Computed properties of Hf2VSe6 (C2/m)

The starting structure is that of HfSe2 (P-3m1), with 1/3 of the Hf replaced by V in one ordered arrangement.

PBE+D3(BJ): plane-wave DFT (VASP), gave the structure

Computing times, on virtual CPUs of a shared server
Method | k-points | One run
PBE+D3(BJ) (VASP) | 9×9×4 | 4.5 min on 16 CPUs
One run is the wall time to compute the 9-atom cell from scratch, at fixed geometry with those k-points, plus any analysis of its bands, orbitals and charges, which differs between methods.

The density of states is a broadened average over interpolated bands, and can be 20% or more from the value at the Fermi level itself. The spins were started parallel, and another order may lie lower.

Property | PBE+D3(BJ)
Formation energy (eV/atom) | −1.071
Spin moment per atom (μB) | 0.13
Volume per atom (Å³) | 22.37
Density of states at E_F (states/eV per atom) | 0.48

It has no band gap in PBE+D3(BJ), and the states at the Fermi level are mainly V d and Se p.

The crystal is monoclinic (C2/m). Its primitive cell in fractional coordinates:
a, b, c = 3.597, 6.999, 8.627 Å; α, β, γ = 105.9°, 90°, 104.89°
V 0 0 0
Se 0.8057 0.6114 0.8749
Se 0.1943 0.3886 0.1251
Se 0.4631 0.9263 0.1846
Se 0.8667 0.7334 0.4627
Se 0.1333 0.2666 0.5373
Se 0.5369 0.0737 0.8154
Hf 0.6613 0.3226 0.3276
Hf 0.3387 0.6774 0.6724